Relaxed structures: Mg

In pure Mg, a fraction x of the Mg atoms was replaced by Zn. Every composition used one cell of 8 atoms, and the atoms and the lattice relaxed.

Mg7Zn (P-6m2), relaxed in PBE (our DFT code):
{"group": "P-6m2", "cell": {"a": 6.28, "c": 5.074}, "sites": [["Mg", "1a", 0, 0, 0], ["Mg", "3j", 0.0066, 0.5033, 0], ["Mg", "3k", 0.3326, 0.1663, 0.5], ["Zn", "1d", "1/3", "2/3", 0.5]]}

MgZn (Pmma), relaxed in PBE (our DFT code):
{"group": "Pmma", "cell": {"a": 4.633, "b": 3.154, "c": 4.924}, "sites": [["Mg", "2e", 0.25, 0, 0.6987], ["Zn", "2f", 0.25, 0.5, 0.181]]}

MgZn (Pmma), relaxed in RPBE (VASP):
{"group": "Pmma", "cell": {"a": 4.697, "b": 3.199, "c": 4.977}, "sites": [["Mg", "2f", 0.25, 0.5, 0.6998], ["Zn", "2e", 0.25, 0, 0.1834]]}

MgZn (Pmma), relaxed in r2SCAN (our DFT code):
{"group": "Pmma", "cell": {"a": 4.577, "b": 3.095, "c": 4.888}, "sites": [["Mg", "2e", 0.25, 0, 0.6966], ["Zn", "2f", 0.25, 0.5, 0.1761]]}

MgZn (Pmma), relaxed in PBEsol (SIESTA):
{"group": "Pmma", "cell": {"a": 4.574, "b": 2.984, "c": 4.877}, "sites": [["Mg", "2f", 0.25, 0.5, 0.6887], ["Zn", "2e", 0.25, 0, 0.1691]]}

MgZn3 (P63/mmc), relaxed in PBE (our DFT code):
{"group": "P6_3/mmc", "cell": {"a": 5.747, "c": 4.556}, "sites": [["Mg", "2d", "1/3", "2/3", 0.75], ["Zn", "6h", 0.1614, 0.3229, 0.25]]}

Zn (P63/mmc), relaxed in RPBE (VASP):
{"group": "P6_3/mmc", "cell": {"a": 2.721, "c": 4.917}, "sites": [["Zn", "2d", "1/3", "2/3", 0.75]]}

Zn (P63/mmc), relaxed in r2SCAN (our DFT code):
{"group": "P6_3/mmc", "cell": {"a": 2.652, "c": 4.66}, "sites": [["Zn", "2c", "1/3", "2/3", 0.25]]}

Zn (P63/mmc), relaxed in PBEsol (SIESTA) (doubtful: the pseudopotential, basis or grid may have caused an error):
{"group": "P6_3/mmc", "cell": {"a": 2.624, "c": 4.46}, "sites": [["Zn", "2c", "1/3", "2/3", 0.25]]}
